Relaxed structures: GeSiS4

A uniaxial stress strained GeSiS4 along [001]. Positive strain is tensile. The atoms and the rest of the lattice relaxed, so that the only stress is the imposed one.

GeSiS4 (I-4), -1.5% uniaxial strain along [001], relaxed in PBE (GPAW):
{"group": "I-4", "cell": {"a": 5.76, "c": 8.771}, "sites": [["Ge", "2a", 0, 0, 0], ["S", "8g", 0.2188, 0.74, 0.1292], ["Si", "2c", 0, 0.5, 0.25]]}

GeSiS4 (I-4), +1.5% uniaxial strain along [001], relaxed in PBE (GPAW):
{"group": "I-4", "cell": {"a": 5.674, "c": 9.038}, "sites": [["Ge", "2a", 0, 0, 0], ["S", "8g", 0.2218, 0.7402, 0.1293], ["Si", "2c", 0, 0.5, 0.25]]}

GeSiS4 (I-4), +3% uniaxial strain along [001], relaxed in PBE (GPAW):
{"group": "I-4", "cell": {"a": 5.63, "c": 9.171}, "sites": [["Ge", "2a", 0, 0, 0], ["S", "8g", 0.2235, 0.7402, 0.1294], ["Si", "2c", 0, 0.5, 0.25]]}

GeSiS4 (I-4), +3% uniaxial strain along [001], other dimensions held, relaxed in PBE (GPAW):
{"group": "I-4", "cell": {"a": 5.717, "c": 9.171}, "sites": [["Ge", "2a", 0, 0, 0], ["S", "8g", 0.2171, 0.7405, 0.1295], ["Si", "2c", 0, 0.5, 0.25]]}
